Trigonal Ru2PdNi2Si10 from first principles

Ru2PdNi2Si10 was built from Ru2CoNi2Si10 (R3m; itself made from NiSi2 by substitution) by replacing Co by Pd.

VASP relaxed the cell in r2SCAN, with PBE PAW potentials (Si, Ni, Ru_pv, Pd), a 450 eV cutoff, Gaussian smearing of 0.1 eV. A copy was also relaxed with PBEsol (VASP) and the machine-learned potential PET-OMat-S.

Computing times, on virtual CPUs of a shared Intel Xeon server
Method | k-points | One run
r2SCAN (VASP) | 10×10×10 | 7.2 min on 16 CPUs
PBEsol (VASP) | 10×10×10 | 2.7 min on 12 CPUs
SCAN (VASP) | 10×10×10 | 11 min on 12 CPUs
PET-OMat-S | n/a | under 1 s on 1 CPU
One run is the wall time to compute the 15-atom cell from scratch, at fixed geometry with those k-points, plus any analysis of its bands, orbitals and charges, which differs between methods.

A machine-learned potential finds that this structure, once disturbed, distorts and gains at least 15 meV per atom. The properties listed below are for a state with no moment on Ni. The density of states is a broadened average over interpolated bands, and can be 20% or more from the value at the Fermi level itself.

The crystal is trigonal (R3m). Its primitive cell in POSCAR format:
Ru2PdNi2Si10
1.0
-3.8875 0 0
1.9438 -3.3667 0
1.9438 1.1222 16.3963
Si Pd Ni Ru
10 1 2 2
Direct
0.3008 0.6504 0.9512
0.9062 0.9531 0.8593
0.4915 0.2458 0.7373
0.0945 0.5473 0.6418
0.6975 0.8488 0.5463
0.3021 0.151 0.4531
0.8966 0.4483 0.345
0.4998 0.7499 0.2497
0.1034 0.0517 0.1552
0.7075 0.3538 0.0613
0.1964 0.5982 0.7945
0.3982 0.1991 0.5973
0.802 0.401 0.203
0.0042 0.0021 0.0064
0.5991 0.7995 0.3986

Property | r2SCAN | PBEsol | PET-OMat-S
Formation energy (eV/atom) | −0.298 | −0.392 | −0.311
Volume per atom (Å³) | 14.31 | 14.27 | 14.68
Bulk modulus (GPa) | n/a | n/a | 145
Density of states within 0.4 eV of E_F (states/eV per atom) | 0.29 | 0.31 | n/a

It has no band gap in r2SCAN.

At 0 K, PET-OMat-S finds a vibration that is very soft or unstable.